Relaxed structures: Hf4S7Te

In Hf4S7Te, every Hf atom was replaced by Ge or Sn. Each began in the structure of Hf4S7Te, and the atoms and the lattice relaxed within its symmetry.

Hf4S7Te (Pm), relaxed in vdW-DF3-opt1 (Quantum ESPRESSO):
{"group": "Pm", "cell": {"a": 6.293, "b": 3.624, "c": 12.065, "beta": 90.01}, "sites": [["Hf", "1a", 0.4995, 0, 0.0082], ["Hf", "1a", 0.5069, 0, 0.4851], ["Hf", "1b", 0.9945, 0.5, 0.4831], ["Hf", "1b", 0.999, 0.5, 0.0076], ["S", "1a", 0.1658, 0, 0.1266], ["S", "1a", 0.8316, 0, 0.8878], ["S", "1a", 0.8365, 0, 0.3662], ["S", "1b", 0.331, 0.5, 0.3695], ["S", "1b", 0.3332, 0.5, 0.8887], ["S", "1b", 0.6666, 0.5, 0.6051], ["S", "1b", 0.6667, 0.5, 0.1273], ["Te", "1a", 0.1688, 0, 0.6448]]}

Ge4S7Te (Pm), relaxed in rVV10 (our DFT code):
{"group": "Pm", "cell": {"a": 6.2, "b": 3.468, "c": 12.21, "beta": 90.91}, "sites": [["Ge", "1a", 0.4957, 0, 0.5066], ["Ge", "1a", 0.504, 0, 0.9901], ["Ge", "1b", 0.0041, 0.5, 0.9922], ["Ge", "1b", 0.9788, 0.5, 0.5305], ["S", "1a", 0.1654, 0, 0.8767], ["S", "1a", 0.8217, 0, 0.6374], ["S", "1a", 0.8405, 0, 0.1075], ["S", "1b", 0.3343, 0.5, 0.6258], ["S", "1b", 0.3454, 0.5, 0.1065], ["S", "1b", 0.6673, 0.5, 0.876], ["S", "1b", 0.6762, 0.5, 0.3994], ["Te", "1a", 0.1665, 0, 0.3511]]}

Ge4S7Te (Pm), relaxed in vdW-DF3-opt1 (Quantum ESPRESSO):
{"group": "Pm", "cell": {"a": 6.07, "b": 3.404, "c": 12.056, "beta": 90.85}, "sites": [["Ge", "1a", 0.4969, 0, 0.5079], ["Ge", "1a", 0.5048, 0, 0.9906], ["Ge", "1b", 0.0048, 0.5, 0.9925], ["Ge", "1b", 0.9802, 0.5, 0.5272], ["S", "1a", 0.1667, 0, 0.8767], ["S", "1a", 0.821, 0, 0.636], ["S", "1a", 0.8401, 0, 0.1081], ["S", "1b", 0.3335, 0.5, 0.6261], ["S", "1b", 0.3442, 0.5, 0.1074], ["S", "1b", 0.6689, 0.5, 0.8761], ["S", "1b", 0.6742, 0.5, 0.3983], ["Te", "1a", 0.1648, 0, 0.3531]]}

Ge4S7Te (Pm), relaxed in HSE06+D3(BJ) (our DFT code):
{"group": "Pm", "cell": {"a": 5.965, "b": 3.39, "c": 11.783, "beta": 90.16}, "sites": [["Ge", "1a", 0.5007, 0, 0.5094], ["Ge", "1a", 0.5027, 0, 0.9913], ["Ge", "1b", 0.002, 0.5, 0.9937], ["Ge", "1b", 0.988, 0.5, 0.5189], ["S", "1a", 0.1664, 0, 0.8781], ["S", "1a", 0.8261, 0, 0.6312], ["S", "1a", 0.8347, 0, 0.1089], ["S", "1b", 0.3355, 0.5, 0.6263], ["S", "1b", 0.3397, 0.5, 0.1076], ["S", "1b", 0.6692, 0.5, 0.8773], ["S", "1b", 0.6711, 0.5, 0.3976], ["Te", "1a", 0.1639, 0, 0.3597]]}

Sn4S7Te (Pm), relaxed in rVV10 (our DFT code):
{"group": "Pm", "cell": {"a": 6.6, "b": 3.763, "c": 12.087, "beta": 90.43}, "sites": [["S", "1a", 0.1653, 0, 0.8701], ["S", "1a", 0.8269, 0, 0.6397], ["S", "1a", 0.8342, 0, 0.1153], ["S", "1b", 0.3357, 0.5, 0.6354], ["S", "1b", 0.3398, 0.5, 0.1138], ["S", "1b", 0.6688, 0.5, 0.869], ["S", "1b", 0.6703, 0.5, 0.3911], ["Sn", "1a", 0.501, 0, 0.51], ["Sn", "1a", 0.5022, 0, 0.9899], ["Sn", "1b", 0.0015, 0.5, 0.9929], ["Sn", "1b", 0.9911, 0.5, 0.5201], ["Te", "1a", 0.1632, 0, 0.3526]]}

Sn4S7Te (Pm), relaxed in vdW-DF3-opt1 (Quantum ESPRESSO):
{"group": "Pm", "cell": {"a": 6.477, "b": 3.688, "c": 12.012, "beta": 90.37}, "sites": [["S", "1a", 0.1654, 0, 0.8703], ["S", "1a", 0.8263, 0, 0.6394], ["S", "1a", 0.8336, 0, 0.1155], ["S", "1b", 0.3363, 0.5, 0.6348], ["S", "1b", 0.3391, 0.5, 0.1142], ["S", "1b", 0.669, 0.5, 0.8692], ["S", "1b", 0.6709, 0.5, 0.3907], ["Sn", "1a", 0.5012, 0, 0.5096], ["Sn", "1a", 0.502, 0, 0.9901], ["Sn", "1b", 0.0014, 0.5, 0.9933], ["Sn", "1b", 0.9917, 0.5, 0.5197], ["Te", "1a", 0.1629, 0, 0.3532]]}

Sn4S7Te (Pm), relaxed in HSE06+D3(BJ) (our DFT code):
{"group": "Pm", "cell": {"a": 6.354, "b": 3.686, "c": 11.734, "beta": 90.01}, "sites": [["S", "1a", 0.1638, 0, 0.1275], ["S", "1a", 0.8294, 0, 0.8831], ["S", "1a", 0.8317, 0, 0.3643], ["S", "1b", 0.3348, 0.5, 0.3663], ["S", "1b", 0.3358, 0.5, 0.8849], ["S", "1b", 0.6679, 0.5, 0.1289], ["S", "1b", 0.6719, 0.5, 0.6108], ["Sn", "1a", 0.4996, 0, 0.0085], ["Sn", "1a", 0.5042, 0, 0.4904], ["Sn", "1b", 0.9976, 0.5, 0.486], ["Sn", "1b", 0.9988, 0.5, 0.0049], ["Te", "1a", 0.1646, 0, 0.6444]]}

Ge4S7Te (Pm), held on the lattice of Hf4S7Te, relaxed in r2SCAN+D3(BJ) (our DFT code):
{"group": "Pm", "cell": {"a": 6.347, "b": 3.667, "c": 12.193, "beta": 90.15}, "sites": [["Ge", "1a", 0.502, 0, 0.4868], ["Ge", "1a", 0.5031, 0, 0.0098], ["Ge", "1b", 0.0019, 0.5, 0.0093], ["Ge", "1b", 0.9824, 0.5, 0.4821], ["S", "1a", 0.1684, 0, 0.1171], ["S", "1a", 0.8254, 0, 0.374], ["S", "1a", 0.8347, 0, 0.9007], ["S", "1b", 0.3339, 0.5, 0.378], ["S", "1b", 0.3368, 0.5, 0.9015], ["S", "1b", 0.6706, 0.5, 0.1173], ["S", "1b", 0.6716, 0.5, 0.5933], ["Te", "1a", 0.1692, 0, 0.63]]}

Ge4S7Te (Pm), held on the lattice of Hf4S7Te, relaxed in rVV10 (our DFT code):
{"group": "Pm", "cell": {"a": 6.412, "b": 3.7, "c": 12.152, "beta": 90.08}, "sites": [["Ge", "1a", 0.4934, 0, 0.49], ["Ge", "1a", 0.509, 0, 0.0098], ["Ge", "1b", 0.0081, 0.5, 0.009], ["Ge", "1b", 0.9728, 0.5, 0.4748], ["S", "1a", 0.173, 0, 0.1217], ["S", "1a", 0.8178, 0, 0.367], ["S", "1a", 0.8417, 0, 0.8954], ["S", "1b", 0.3267, 0.5, 0.3744], ["S", "1b", 0.3446, 0.5, 0.8965], ["S", "1b", 0.6701, 0.5, 0.5974], ["S", "1b", 0.6763, 0.5, 0.1219], ["Te", "1a", 0.1664, 0, 0.6423]]}

Ge4S7Te (Pm), held on the lattice of Hf4S7Te, relaxed in vdW-DF3-opt1 (Quantum ESPRESSO):
{"group": "Pm", "cell": {"a": 6.293, "b": 3.625, "c": 12.065, "beta": 90.01}, "sites": [["Ge", "1a", 0.4977, 0, 0.4887], ["Ge", "1a", 0.5064, 0, 0.01], ["Ge", "1b", 0.0056, 0.5, 0.0091], ["Ge", "1b", 0.9789, 0.5, 0.4778], ["S", "1a", 0.1705, 0, 0.1212], ["S", "1a", 0.8212, 0, 0.3687], ["S", "1a", 0.839, 0, 0.8965], ["S", "1b", 0.3307, 0.5, 0.3747], ["S", "1b", 0.3417, 0.5, 0.8973], ["S", "1b", 0.6705, 0.5, 0.5971], ["S", "1b", 0.6731, 0.5, 0.1214], ["Te", "1a", 0.1647, 0, 0.6373]]}

Ge4S7Te (Pm), held on the lattice of Hf4S7Te, relaxed in HSE06+D3(BJ) (our DFT code):
{"group": "Pm", "cell": {"a": 6.285, "b": 3.634, "c": 11.724, "beta": 90.2}, "sites": [["Ge", "1a", 0.5007, 0, 0.4886], ["Ge", "1a", 0.5048, 0, 0.0084], ["Ge", "1b", 0.0034, 0.5, 0.0073], ["Ge", "1b", 0.9818, 0.5, 0.4832], ["S", "1a", 0.1696, 0, 0.1179], ["S", "1a", 0.8232, 0, 0.3726], ["S", "1a", 0.8352, 0, 0.8958], ["S", "1b", 0.3325, 0.5, 0.377], ["S", "1b", 0.3388, 0.5, 0.8972], ["S", "1b", 0.6692, 0.5, 0.5982], ["S", "1b", 0.6726, 0.5, 0.1184], ["Te", "1a", 0.168, 0, 0.6353]]}
